Crystal record: CoNi5Al9 (R3)

CoNi5Al9 was modelled from Pd2Al3 (P-3m1) by replacing Pd by Co, then replacing 83.3% of the Co by Ni in an ordered pattern.

Method
The geometry is from r2SCAN (VASP, 450 eV cutoff) under symmetry constraints. Values from the machine-learned potential PET-OMat-S follow a separate relaxation.

Computing times, on virtual CPUs of a shared Intel Xeon server
Method | k-points | One run
r2SCAN (VASP) | 5×5×5 | not given
r2SCAN (GPAW) | 5×5×5 | 8.3 min on 8 CPUs
rMS-RPBEl (VASP) | 5×5×5 | not given
PET-OMat-S | n/a | under 1 s on 1 CPU
One run is the wall time to compute the 15-atom cell from scratch, at fixed geometry with those k-points, plus any analysis of its bands, orbitals and charges, which differs between methods.

The properties listed below are for a state with no moment on Co or Ni. The density of states is a broadened average over interpolated bands, and can be 20% or more from the value at the Fermi level itself.

Structure
data_CoNi5Al9
_symmetry_space_group_name_H-M 'R3'
_symmetry_Int_Tables_number 146
_cell_length_a 6.922
_cell_length_b 6.922
_cell_length_c 14.6
_cell_angle_alpha 90
_cell_angle_beta 90
_cell_angle_gamma 120
loop_
_atom_site_label
_atom_site_fract_x
_atom_site_fract_y
_atom_site_fract_z
Al1 0.3313 0.3313 0.3318
Al2 0 0 0.7843
Al3 0 0 0.1188
Al4 0 0 0.45
Al5 0.3287 0.0005 0.2165
Ni1 0 0 0.9521
Co1 0 0 0.2852
Ni2 0 0 0.6175
Ni3 0.334 0.0023 0.0491

Properties
Formation energy (eV/atom): r2SCAN gives −0.613, PET-OMat-S gives −0.588
Volume per atom (Å³): r2SCAN gives 13.46, PET-OMat-S gives 13.79
Bulk modulus (GPa): PET-OMat-S gives 133
Density of states within 0.4 eV of E_F (states/eV per atom): r2SCAN gives 0.32

It has no band gap in r2SCAN, and the states at the Fermi level are mainly Ni d and Co d. The force field EAM disagrees on the volume per atom, giving 15.69 Å³.

Stability
At 0 K, PET-OMat-S finds no imaginary vibration at the zone centre. Its r2SCAN energy of mixing from Co2Al3 and Ni2Al3 in the P-3m1 structure is −5 meV/atom.